Computed properties of Au3Al2GaSe6 (C2/m)

This crystal was built from AuAlS2 (R-3m) by replacing S by Se, then replacing 33.3% of the Al by Ga in an ordered pattern.

How was it computed?
Structure relaxed by PBEsol in our DFT code. Also run on that structure: the hybrid HSE06 (our DFT code). Relaxed separately: the machine-learned potential PET-OMat-S and r2SCAN (GPAW).

Computing times, on virtual CPUs of a shared AMD EPYC server
Method | k-points | One run
PBEsol (our DFT code) | 5×5×3 | 63 s on 1 CPU
r2SCAN (GPAW) | 5×5×3 | not given
rMS-RPBEl (VASP) | 5×5×3 | not given
HSE06 (our DFT code) | 3×3×2 | 52 s on 2 CPUs
HSEsol (VASP) | 3×3×2 | not given
PET-OMat-S | n/a | under 1 s on 1 CPU
One run is the wall time to compute the 12-atom cell from scratch, at fixed geometry with those k-points, plus any analysis of its bands, orbitals and charges, which differs between methods.

What does the calculation predict?
Method | Band gap (eV) | Formation energy (eV/atom) | Volume per atom (Å³) | Harmonic-mean electron mass (m_e)
PBEsol | 0.56 | −0.404 | 22.81 | 0.132
HSE06 | 1.44 | n/a | n/a | n/a
PET-OMat-S | n/a | −0.445 | 24.06 | n/a
r2SCAN | 1.02 | −0.529 | 23.25 | 0.152

In PBEsol the gap is indirect; the valence edge is mainly Se p.

What is known of its stability?
At 0 K, PBEsol finds a vibration that is very soft or unstable.

Where are the atoms?
The crystal is monoclinic (C2/m). Its primitive cell in extended XYZ format, in Å:
12
Lattice="5.6237 -3.2506 -0.0043 -5.6237 -3.2506 -0.0043 0 2.1572 -7.4849" pbc="T T T"
Ga -3.749 -2.172 -3.747
Al -0.005 -2.172 -3.747
Al 3.754 -2.172 -3.747
Se -0.024 -4.324 -5.098
Se -1.85 -1.074 -5.094
Se 1.875 -1.109 -5.09
Se 1.875 -3.235 -2.403
Se -0.024 -0.02 -2.395
Se -1.85 -3.27 -2.4
Au 5.547 -3.251 -0.004
Au -1.798 -3.251 -0.004
Au 1.875 -3.251 -0.004

Al has 6 Se at 2.53 to 2.54 Å; Ga has 6 Se at 2.57 Å.